Crystal record: Mg2YVO6 (Cmcm)

The starting structure is that of Mg2BiVO6 (Cmcm), with Bi replaced by Y.

Method
VASP relaxed the atoms and the lattice in PBE+U, with PBE PAW potentials (O, Mg, V_pv, Y_sv), a 520 eV cutoff, Gaussian smearing of 0.05 eV, U = 3.25 eV on V d and 4×4×4 k-points along the computed cell's own vectors. r2SCAN was run once at that geometry, with no U, from the same starting spins. The spins are collinear and spin–orbit coupling is left out, so no moment has an orbital part. An atom's moment is the part within a sphere round it, so the atoms' moments needn't add up to the cell's.

Computing times, on virtual CPUs of a shared server
Method | k-points | Work | Runs | Total CPU time
PBE+U (VASP) | 4×4×4 | 1 cell of 20 atoms, relaxed | 3 | 53 min
r2SCAN (VASP) | 4×4×4 | 1 cell of 20 atoms, fixed geometry | 1 | 44 min
A total includes any relaxation, mostly from another method's geometry, and further runs for band edges, spin states, other properties or references, whose cells and meshes can differ.

A machine-learned potential finds that the relaxed structure, once disturbed, distorts and gains about 57 meV per atom or more. The PBE+U formation energy is against the pure elements, each relaxed by the same method but with no U on V. It includes the fitted corrections of Wang et al. (2021) that the Materials Project uses: −0.687 eV for each O and −1.700 eV for each V. In a test on known compounds, such values lay typically 0.05 eV per atom from measured enthalpies, and over 0.18 in one case of ten. It doesn't show whether the crystal is stable against other compounds.

Structure
The crystal is orthorhombic (Cmcm). Its 20-atom cell in JSON:
{"lattice_angstrom": [[3.9912, -6.1761, 0.0], [3.9912, 6.1761, 0.0], [0.0, 0.0, 5.5278]], "species": ["O", "O", "O", "O", "O", "O", "O", "O", "O", "O", "O", "O", "Mg", "Mg", "Mg", "Mg", "V", "V", "Y", "Y"], "fractional": [[0.4001, 0.9533, 0.25], [0.5999, 0.0467, 0.75], [0.9533, 0.4001, 0.75], [0.0467, 0.5999, 0.25], [0.617, 0.383, 0.4873], [0.383, 0.617, 0.9873], [0.383, 0.617, 0.5127], [0.617, 0.383, 0.0127], [0.1701, 0.1701, 0.0], [0.8299, 0.8299, 0.5], [0.1701, 0.1701, 0.5], [0.8299, 0.8299, 0.0], [0.39, 0.2216, 0.25], [0.61, 0.7784, 0.75], [0.7784, 0.61, 0.25], [0.2216, 0.39, 0.75], [0.3028, 0.6972, 0.25], [0.6972, 0.3028, 0.75], [0.0838, 0.9162, 0.75], [0.9162, 0.0838, 0.25]]}

Spin moments in μB, in the same order of atoms:
PBE+U: 0.00 0.00 0.00 0.00 0.00 0.00 0.00 0.00 0.00 0.00 0.00 0.00 0.00 0.00 0.00 0.00 0.00 0.00 0.00 0.00
r2SCAN: 0.00 0.00 0.00 0.00 0.00 0.00 0.00 0.00 0.00 0.00 0.00 0.00 0.00 0.00 0.00 0.00 0.00 0.00 0.00 0.00

Results
Property | Method and value
Net spin moment of the 20-atom cell | PBE+U gives 0.00 μB, r2SCAN gives 0.01 μB
Formation energy | PBE+U gives −3.006 eV/atom
Volume | PBE+U gives 13.63 Å³ per atom

In PBE+U the state given has no atom with a moment of 0.1 μB or more, and a gap at the computed k-points. Its spins started with sizes of 3 μB on V. The crystal was first relaxed from a start with parallel spins, and one other pattern of signs was then tried at that geometry. That ended with much the same moments as the first. An order that wasn't tried may lie lower. The relaxation kept the symmetry of the atoms and their starting spins. Any distortions of under 0.02 Å were then averaged out.